Relaxed structures: PbBi5

Hydrostatic pressure was applied to PbBi5. The atoms and the lattice relaxed at each pressure.

PbBi5 (P-62m), unstable to distortion according to a learned potential, relaxed in PBEsol (VASP):
{"group": "P-62m", "cell": {"a": 6.099, "c": 5.602}, "sites": [["Bi", "2d", "1/3", "2/3", 0.5], ["Bi", "3f", 0, 0.3367, 0], ["Pb", "1b", 0, 0, 0.5]]}

PbBi5 (P-62m), unstable to distortion according to a learned potential, relaxed in r2SCAN (VASP):
{"group": "P-62m", "cell": {"a": 6.177, "c": 5.66}, "sites": [["Bi", "2d", "1/3", "2/3", 0.5], ["Bi", "3f", 0, 0.3449, 0], ["Pb", "1b", 0, 0, 0.5]]}

PbBi5 (P-62m), unstable to distortion according to a learned potential, relaxed in PBE+D3 (CP2K):
{"group": "P-62m", "cell": {"a": 6.182, "c": 5.687}, "sites": [["Bi", "2d", "1/3", "2/3", 0.5], ["Bi", "3f", 0, 0.3391, 0], ["Pb", "1b", 0, 0, 0.5]]}

PbBi5 (P-62m), at 1.5 GPa, relaxed in PBEsol (VASP):
{"group": "P-62m", "cell": {"a": 6.05, "c": 5.558}, "sites": [["Bi", "2d", "1/3", "2/3", 0.5], ["Bi", "3f", 0, 0.3354, 0], ["Pb", "1b", 0, 0, 0.5]]}

PbBi5 (P-62m), at 1.5 GPa, relaxed in r2SCAN (VASP):
{"group": "P-62m", "cell": {"a": 6.12, "c": 5.612}, "sites": [["Bi", "2d", "1/3", "2/3", 0.5], ["Bi", "3f", 0, 0.3391, 0], ["Pb", "1b", 0, 0, 0.5]]}

PbBi5 (P-62m), at 1.5 GPa, relaxed in PBE+D3 (CP2K):
{"group": "P-62m", "cell": {"a": 6.128, "c": 5.634}, "sites": [["Bi", "2d", "1/3", "2/3", 0.5], ["Bi", "3f", 0, 0.3374, 0], ["Pb", "1b", 0, 0, 0.5]]}

PbBi5 (P-62m), at 3 GPa, relaxed in PBEsol (VASP):
{"group": "P-62m", "cell": {"a": 6.008, "c": 5.512}, "sites": [["Bi", "2d", "1/3", "2/3", 0.5], ["Bi", "3f", 0, 0.3347, 0], ["Pb", "1b", 0, 0, 0.5]]}

PbBi5 (P-62m), at 3 GPa, relaxed in r2SCAN (VASP):
{"group": "P-62m", "cell": {"a": 6.072, "c": 5.568}, "sites": [["Bi", "2d", "1/3", "2/3", 0.5], ["Bi", "3f", 0, 0.3369, 0], ["Pb", "1b", 0, 0, 0.5]]}

PbBi5 (P-62m), at 3 GPa, relaxed in PBE+D3 (CP2K):
{"group": "P-62m", "cell": {"a": 6.081, "c": 5.587}, "sites": [["Bi", "2d", "1/3", "2/3", 0.5], ["Bi", "3f", 0, 0.3363, 0], ["Pb", "1b", 0, 0, 0.5]]}

PbBi5 (P-62m), at 4.5 GPa, relaxed in PBEsol (VASP):
{"group": "P-62m", "cell": {"a": 5.969, "c": 5.472}, "sites": [["Bi", "2d", "1/3", "2/3", 0.5], ["Bi", "3f", 0, 0.3341, 0], ["Pb", "1b", 0, 0, 0.5]]}

PbBi5 (P-62m), at 4.5 GPa, relaxed in r2SCAN (VASP):
{"group": "P-62m", "cell": {"a": 6.03, "c": 5.527}, "sites": [["Bi", "2d", "1/3", "2/3", 0.5], ["Bi", "3f", 0, 0.3351, 0], ["Pb", "1b", 0, 0, 0.5]]}

PbBi5 (P-62m), at 4.5 GPa, relaxed in PBE+D3 (CP2K):
{"group": "P-62m", "cell": {"a": 6.039, "c": 5.545}, "sites": [["Bi", "2d", "1/3", "2/3", 0.5], ["Bi", "3f", 0, 0.3356, 0], ["Pb", "1b", 0, 0, 0.5]]}

PbBi5 (P-62m), at 6 GPa, relaxed in PBEsol (VASP):
{"group": "P-62m", "cell": {"a": 5.933, "c": 5.436}, "sites": [["Bi", "2d", "1/3", "2/3", 0.5], ["Bi", "3f", 0, 0.3338, 0], ["Pb", "1b", 0, 0, 0.5]]}

PbBi5 (P-62m), at 6 GPa, relaxed in r2SCAN (VASP):
{"group": "P-62m", "cell": {"a": 5.992, "c": 5.491}, "sites": [["Bi", "2d", "1/3", "2/3", 0.5], ["Bi", "3f", 0, 0.3343, 0], ["Pb", "1b", 0, 0, 0.5]]}

PbBi5 (P-62m), at 6 GPa, relaxed in PBE+D3 (CP2K):
{"group": "P-62m", "cell": {"a": 6.001, "c": 5.507}, "sites": [["Bi", "2d", "1/3", "2/3", 0.5], ["Bi", "3f", 0, 0.3351, 0], ["Pb", "1b", 0, 0, 0.5]]}
